Relaxed structures: SrCa4S5

In SrCa4S5, every Ca atom was replaced by Mg or Zn. Each began in the structure of SrCa4S5, and the atoms and the lattice relaxed within its symmetry.

SrMg4S5 (C2/m), relaxed in PBEsol:
{"group": "C2/m", "cell": {"a": 12.527, "b": 3.776, "c": 9.324, "beta": 119.43}, "sites": [["Mg", "4i", 0.097, 0.5, 0.4026], ["Mg", "4i", 0.1974, 0, 0.7876], ["S", "2c", 0, 0, 0.5], ["S", "4i", 0.1103, 0.5, 0.8834], ["S", "4i", 0.2091, 0, 0.318], ["Sr", "2a", 0, 0, 0]]}

SrZn4S5 (C2/m), unstable to distortion according to a learned potential, relaxed in PBEsol:
{"group": "C2/m", "cell": {"a": 12.025, "b": 3.667, "c": 9.33, "beta": 118.35}, "sites": [["S", "2c", 0, 0, 0.5], ["S", "4i", 0.1052, 0.5, 0.8609], ["S", "4i", 0.2133, 0, 0.3245], ["Sr", "2a", 0, 0, 0], ["Zn", "4i", 0.0968, 0.5, 0.4024], ["Zn", "4i", 0.1828, 0, 0.7634]]}
